Relaxed structures: HfO2

One point defect at a time was put into HfO2: O vacancy (4-fold site); Hf vacancy. The perfect cell has 24 atoms. Its lattice was held, and the atoms relaxed.

A neutral O vacancy (4-fold site) in HfO2 (Pca21), 24-atom cell, relaxed in PBE (VASP):
23
Lattice="0 5.0479 5.0792 0 -5.0479 5.0792 5.2676 -5.0479 0" pbc="T T T"
O 4.565 -5.423 1.922
O 3.847 -2.713 2.49
O 1.174 -2.351 2.491
Hf 5.079 -6.395 3.738
Hf 2.445 -3.698 3.774
Hf 5.076 -1.347 3.787
O 0.7 0.376 4.433
O 3.353 -5.375 4.505
O 0.72 -4.718 4.498
O 3.343 -0.352 4.465
O 4.05 -7.788 4.967
O 1.404 -2.335 5.034
O 1.43 2.722 5.031
O 4.04 -2.713 5.1
Hf 2.806 -6.379 6.291
Hf 0.178 -3.704 6.297
Hf 2.795 -1.364 6.34
Hf 0.207 1.321 6.275
O 4.555 -5.371 7.043
O 1.948 -4.683 7.001
O 1.941 0.349 7.037
O 1.225 -2.33 7.569
Hf 2.485 -3.686 8.831

A neutral Hf vacancy in HfO2 (Pca21), 24-atom cell, spin-polarized, relaxed in PBE (VASP):
23
Lattice="0 5.0479 5.0792 0 -5.0479 5.0792 5.2676 -5.0479 0" pbc="T T T"
Hf 2.757 -1.469 1.235
O 4.56 -5.645 2.053
O 1.222 -2.242 2.528
O 3.76 -2.638 2.607
Hf 5.051 -1.47 3.693
Hf 2.472 -3.651 3.81
Hf 2.407 1.393 3.824
Hf 5.106 -6.457 3.948
O 3.278 -5.395 4.494
O 3.433 -0.309 4.534
O 0.723 0.349 4.518
O 3.848 -7.748 5.008
O 1.436 -2.302 5.012
O 4.009 -2.776 5.106
O 1.251 2.766 5.092
Hf 2.777 -1.432 6.322
Hf 0.17 1.374 6.407
O 4.522 -5.479 6.833
O 2.017 0.433 6.936
O 2.282 -4.686 7.09
O 3.938 -2.723 7.599
O 1.401 -2.166 7.693
O 0.615 0.45 8.772
